Relaxed structures: InGaTe2

In InGaTe2, one In atom in 8 was replaced by Si, Hf or Ta. All runs used one cell of 32 atoms, in which the atoms and the lattice relaxed.

Si substituting for In in InGaTe2 (I4/mcm), 1 in 8, relaxed in r2SCAN (doubtful: the cell's symmetry or starting geometry may have kept it from a lower structure):
{"group": "I422", "cell": {"a": 12.034, "c": 13.424}, "sites": [["Ga", "8g", 0.246, 0.246, 0], ["Ga", "8j", 0.2499, 0.2501, 0.75], ["In", "2a", 0, 0, 0], ["In", "4c", 0, 0.5, 0], ["In", "4d", 0, 0.5, 0.25], ["In", "4e", 0, 0, 0.2764], ["Si", "2b", 0, 0, 0.5], ["Te", "16k", 0.0787, 0.2473, 0.8731], ["Te", "16k", 0.0805, 0.249, 0.3791]]}

Si substituting for In in InGaTe2 (I4/mcm), 1 in 8, relaxed in PBEsol (doubtful: the cell's symmetry or starting geometry may have kept it from a lower structure):
{"group": "I422", "cell": {"a": 11.563, "c": 13.324}, "sites": [["Ga", "8g", 0.248, 0.248, 0], ["Ga", "8j", 0.2488, 0.2512, 0.25], ["In", "2a", 0, 0, 0], ["In", "4c", 0, 0.5, 0], ["In", "4d", 0, 0.5, 0.25], ["In", "4e", 0, 0, 0.2548], ["Si", "2b", 0, 0, 0.5], ["Te", "16k", 0.0701, 0.2427, 0.3797], ["Te", "16k", 0.0712, 0.2497, 0.8743]]}

Hf substituting for In in InGaTe2 (I4/mcm), 1 in 8, relaxed in r2SCAN (doubtful: the cell's symmetry or starting geometry may have kept it from a lower structure):
{"group": "I422", "cell": {"a": 11.683, "c": 13.799}, "sites": [["Ga", "8g", 0.249, 0.249, 0], ["Ga", "8j", 0.2476, 0.2524, 0.75], ["Hf", "2b", 0, 0, 0.5], ["In", "2a", 0, 0, 0], ["In", "4c", 0, 0.5, 0], ["In", "4d", 0, 0.5, 0.25], ["In", "4e", 0, 0, 0.2265], ["Te", "16k", 0.0713, 0.2259, 0.3842], ["Te", "16k", 0.0738, 0.2551, 0.8778]]}

Hf substituting for In in InGaTe2 (I4/mcm), 1 in 8, relaxed in PBEsol (doubtful: the cell's symmetry or starting geometry may have kept it from a lower structure):
{"group": "I422", "cell": {"a": 11.311, "c": 13.699}, "sites": [["Ga", "8g", 0.2437, 0.2437, 0], ["Ga", "8j", 0.2489, 0.2511, 0.75], ["Hf", "2b", 0, 0, 0.5], ["In", "2a", 0, 0, 0], ["In", "4c", 0, 0.5, 0], ["In", "4d", 0, 0.5, 0.25], ["In", "4e", 0, 0, 0.2354], ["Te", "16k", 0.0636, 0.2527, 0.8752], ["Te", "16k", 0.0664, 0.2292, 0.3865]]}

Ta substituting for In in InGaTe2 (I4/mcm), 1 in 8, spin-polarized, relaxed in r2SCAN (doubtful: the cell's symmetry or starting geometry may have kept it from a lower structure):
{"group": "I422", "cell": {"a": 11.639, "c": 13.839}, "sites": [["Ga", "8g", 0.2497, 0.2497, 0], ["Ga", "8j", 0.2495, 0.2505, 0.25], ["In", "2a", 0, 0, 0], ["In", "4c", 0, 0.5, 0], ["In", "4d", 0, 0.5, 0.25], ["In", "4e", 0, 0, 0.23], ["Ta", "2b", 0, 0, 0.5], ["Te", "16k", 0.0688, 0.2219, 0.3865], ["Te", "16k", 0.0749, 0.2543, 0.8779]]}

Ta substituting for In in InGaTe2 (I4/mcm), 1 in 8, spin-polarized, relaxed in PBEsol (doubtful: the cell's symmetry or starting geometry may have kept it from a lower structure):
{"group": "I422", "cell": {"a": 11.175, "c": 13.875}, "sites": [["Ga", "8g", 0.243, 0.243, 0], ["Ga", "8j", 0.2486, 0.2514, 0.25], ["In", "2a", 0, 0, 0], ["In", "4c", 0, 0.5, 0], ["In", "4d", 0, 0.5, 0.25], ["In", "4e", 0, 0, 0.2364], ["Ta", "2b", 0, 0, 0.5], ["Te", "16k", 0.0617, 0.253, 0.8751], ["Te", "16k", 0.0637, 0.2231, 0.3898]]}
